Relaxed structures: Ti3C2Ge

In Ti3C2Ge, every Ge atom was replaced by Al or Ga. Each began in the structure of Ti3C2Ge, and the atoms and the lattice relaxed within its symmetry.

Ti3C2Ge (P63/mmc), relaxed in r2SCAN+rVV10 (VASP):
{"group": "P6_3/mmc", "cell": {"a": 3.086, "c": 17.784}, "sites": [["C", "4f", "1/3", "2/3", 0.572], ["Ge", "2b", 0, 0, 0.25], ["Ti", "2a", 0, 0, 0], ["Ti", "4f", "1/3", "2/3", 0.1331]]}

Ti3C2Ga (P63/mmc), relaxed in r2SCAN+rVV10 (VASP):
{"group": "P6_3/mmc", "cell": {"a": 3.076, "c": 18.208}, "sites": [["C", "4f", "1/3", "2/3", 0.571], ["Ga", "2b", 0, 0, 0.25], ["Ti", "2a", 0, 0, 0], ["Ti", "4f", "1/3", "2/3", 0.13]]}
